Relaxed structures: Cu2TeS2Se2

Sheets with different numbers of (001) layers were taken from layered Cu2TeS2Se2, stacked as in the bulk. Indices refer to the conventional cell of the ordered crystal (Fmm2). Each sheet stands free in vacuum, and its atoms and in-plane lattice relaxed.

Cu2TeS2Se2 (Fmm2), relaxed in PBE+D3(BJ) (VASP):
{"group": "Fmm2", "cell": {"a": 7.605, "b": 7.752, "c": 10.807}, "sites": [["Cu", "8b", 0.25, 0.25, 0.4967], ["S", "8c", 0, 0.2487, 0.8681], ["Se", "8d", 0.1582, 0, 0.6346], ["Te", "4a", 0, 0, 0.0014]]}

A sheet of Cu2TeS2Se2 (Fmm2), 1 layer, relaxed in PBE+D3(BJ) (VASP):
7
Lattice="5.4491 -0.0076 0 -0.1124 5.4479 0 0 0 15.8794" pbc="T T F"
Se 1.835 1.871 6.483
Se 3.502 3.57 6.483
Te 0 0 7.93
Cu 2.725 -0.004 8
Cu -0.056 2.724 8
S 4.104 1.312 9.391
S 1.233 4.128 9.391

A sheet of Cu2TeS2Se2 (Fmm2), 2 layers, relaxed in PBE+D3(BJ) (VASP):
14
Lattice="5.4349 -0.0015 0 -0.1061 5.4339 0 0 0 21.2791" pbc="T T F"
Se 1.834 1.869 6.443
Se 3.495 3.563 6.443
Te 0 0 7.94
Cu 2.717 -0.001 7.977
Cu -0.053 2.717 7.977
S 4.052 1.355 9.358
S 1.277 4.077 9.358
Se 0.843 0.859 11.926
Se 4.486 4.573 11.926
Te 2.664 2.716 13.335
Cu 2.717 -0.001 13.418
Cu -0.053 2.717 13.418
S 4 1.406 14.817
S 1.328 4.027 14.817
